Relaxed structures: ZrSiS

In strained ZrSiS, one S atom in 8 was replaced by O, P or Se. All runs used one cell of 24 atoms, in which the atoms and the lattice normal to the strained plane relaxed.

ZrSiS (Cmme), under +1.6% of biaxial strain in the (110) plane, relaxed in PBEsol (VASP):
{"group": "Cmme", "cell": {"a": 4.946, "b": 5.05, "c": 8.17}, "sites": [["S", "4g", 0, 0.25, 0.3784], ["Si", "4a", 0.25, 0, 0], ["Zr", "4g", 0, 0.25, 0.7313]]}

O substituting for S in ZrSiS (Cmme), under +1.6% of biaxial strain in the (110) plane, 1 in 8, relaxed in PBEsol (VASP):
{"group": "Fmm2", "cell": {"a": 9.762, "b": 10.1, "c": 16.34}, "sites": [["O", "4a", 0, 0, 0.3344], ["S", "4a", 0, 0, 0.8112], ["S", "8b", 0.25, 0.25, 0.3093], ["S", "8c", 0, 0.2447, 0.1899], ["S", "8d", 0.2446, 0, 0.1898], ["Si", "16e", 0.1243, 0.1244, 0.5014], ["Si", "16e", 0.1255, 0.125, 0.996], ["Zr", "4a", 0, 0, 0.1289], ["Zr", "4a", 0, 0, 0.6381], ["Zr", "8b", 0.25, 0.25, 0.1328], ["Zr", "8c", 0, 0.2393, 0.364], ["Zr", "8d", 0.2339, 0, 0.363]]}

P substituting for S in ZrSiS (Cmme), under +1.6% of biaxial strain in the (110) plane, 1 in 8, relaxed in PBEsol (VASP):
{"group": "Fmm2", "cell": {"a": 9.904, "b": 10.1, "c": 16.34}, "sites": [["P", "4a", 0, 0, 0.3102], ["S", "4a", 0, 0, 0.8089], ["S", "8b", 0.25, 0.25, 0.3109], ["S", "8c", 0, 0.2498, 0.1899], ["S", "8d", 0.2499, 0, 0.1899], ["Si", "16e", 0.125, 0.1249, 0.4999], ["Si", "16e", 0.1251, 0.1252, 0.0002], ["Zr", "4a", 0, 0, 0.1357], ["Zr", "4a", 0, 0, 0.6346], ["Zr", "8b", 0.25, 0.25, 0.1355], ["Zr", "8c", 0, 0.2487, 0.3645], ["Zr", "8d", 0.2495, 0, 0.3646]]}

Se substituting for S in ZrSiS (Cmme), under +1.6% of biaxial strain in the (110) plane, 1 in 8, relaxed in PBEsol (VASP):
{"group": "Fmm2", "cell": {"a": 9.935, "b": 10.1, "c": 16.34}, "sites": [["S", "4a", 0, 0, 0.8105], ["S", "8b", 0.25, 0.25, 0.3116], ["S", "8c", 0, 0.2492, 0.6887], ["S", "8d", 0.2492, 0, 0.6886], ["Se", "4a", 0, 0, 0.3079], ["Si", "16e", 0.1251, 0.1252, 0.0006], ["Si", "16e", 0.1251, 0.1252, 0.4998], ["Zr", "4a", 0, 0, 0.1329], ["Zr", "4a", 0, 0, 0.6335], ["Zr", "8b", 0.25, 0.25, 0.1346], ["Zr", "8c", 0, 0.2465, 0.8666], ["Zr", "8d", 0.2463, 0, 0.8667]]}
